Computed properties of CoCuAl2 (P4mm)

The starting structure is that of Al (Fm-3m), with 1/4 of the Al replaced by Co and 1/4 of the Al replaced by Cu in one ordered arrangement.

The geometry is from PBEsol (VASP, 500 eV cutoff) under symmetry constraints. Single-point runs followed with r2SCAN (VASP). Values from the machine-learned potential MACE-MPA-0 follow a separate relaxation.

Computing times, on virtual CPUs of a shared server
Method | k-points | One run
PBEsol (VASP) | 13×13×8 | 4.2 min on 1 CPU
r2SCAN (VASP) | 13×13×8 | 11 min on 2 CPUs
MACE-MPA-0 | n/a | under 1 s on 1 CPU
One run is the wall time to compute the 4-atom cell from scratch, at fixed geometry with those k-points, plus any analysis of its bands, orbitals and charges, which differs between methods.

A machine-learned potential finds that this structure, once disturbed, distorts and gains at least 5 meV per atom. The density of states is a broadened average over interpolated bands, and can be 20% or more from the value at the Fermi level itself. The Fermi velocity is from interpolated bands, which at times puts it 10 to 20% too low. Bulk CoCuAl2 was computed with parallel spins. At its relaxed geometry under PBEsol, the lower of two antiparallel starts ends within 15 meV per magnetic atom, so the true order is left open.

data_CoCuAl2
_symmetry_space_group_name_H-M 'P4mm'
_symmetry_Int_Tables_number 99
_cell_length_a 3.111
_cell_length_b 3.111
_cell_length_c 5.209
_cell_angle_alpha 90
_cell_angle_beta 90
_cell_angle_gamma 90
loop_
_atom_site_label
_atom_site_fract_x
_atom_site_fract_y
_atom_site_fract_z
Al1 0 0 0.0362
Al2 0.5 0.5 0.7241
Co1 0.5 0.5 0.2319
Cu1 0 0 0.5078

Formation energy (eV/atom): PBEsol gives −0.225, MACE-MPA-0 gives −0.221
Spin moment per atom (μB): PBEsol gives 0.15, r2SCAN gives 0.22
Volume per atom (Å³): PBEsol gives 12.60, MACE-MPA-0 gives 12.81
Density of states at E_F (states/eV per atom): PBEsol gives 0.42, r2SCAN gives 0.39
Mean Fermi velocity (10⁵ m/s): PBEsol gives 4.6, r2SCAN gives 4.8

It has no band gap in PBEsol, and the states at the Fermi level are mainly Co d. The force field EAM has no result, as it relaxes the parent to another structure.

At 0 K, MACE-MPA-0 finds it unstable against strain.